Relaxed structures: PbSnSSe

One point defect at a time was put into PbSnSSe: S-on-Se antisite; S-on-Sn antisite. The perfect cell has 28 atoms. Its lattice was held, and the atoms relaxed.

A neutral S-on-Se antisite in PbSnSSe (R3m), 28-atom cell, relaxed in PBEsol (VASP):
{"group": "R3", "cell": {"a": 11.082, "c": 20.518}, "sites": [["Pb", "3a", 0, 0, 0.8539], ["Pb", "9b", 0.0465, 0.813, 0.5217], ["Pb", "9b", 0.1429, 0.4275, 0.8533], ["S", "3a", 0, 0, 0.1043], ["S", "3a", 0, 0, 0.6112], ["S", "9b", 0.0443, 0.8054, 0.7718], ["S", "9b", 0.1405, 0.428, 0.1038], ["Se", "9b", 0.0489, 0.8101, 0.2768], ["Se", "9b", 0.1433, 0.4279, 0.6096], ["Sn", "3a", 0, 0, 0.3605], ["Sn", "9b", 0.049, 0.8098, 0.0274], ["Sn", "9b", 0.1471, 0.4336, 0.3589]]}

A neutral S-on-Sn antisite in PbSnSSe (R3m), 28-atom cell, relaxed in PBEsol (VASP):
28
Lattice="-2.0943 6.0457 -6.8392 4.1886 4.8365 6.8392 6.2829 -1.2091 -6.8392" pbc="T T T"
S 4.319 4.615 -8.501
Pb 6.21 6.176 -7.135
Pb 4.078 2.264 -6.912
Pb 2.108 6.026 -6.885
Pb -2.064 6.023 -6.787
Se 2.16 3.542 -5.053
Se 4.094 -0.241 -5.025
Se 0.146 7.105 -5.014
Se 8.345 7.168 -4.98
S 5.937 2.116 -4.857
Se 4.183 7.189 -4.933
Se 6.35 4.283 -4.795
Sn 2.227 1.183 -3.304
Sn -0.051 4.829 -3.32
Sn 2.113 8.425 -3.337
Sn 6.267 8.431 -3.306
Sn 4.054 4.831 -3.166
Sn 8.603 4.814 -3.208
S 8.427 2.587 -1.764
S 0.058 2.298 -1.723
S 6.154 5.883 -1.702
S 2.03 6.046 -1.669
S 4.204 9.628 -1.683
S 3.974 2.435 -1.605
Pb 6.284 3.529 -0.083
Pb 4.189 7.242 0.013
Pb 2.011 3.536 0.106
Se 4.15 4.822 1.871
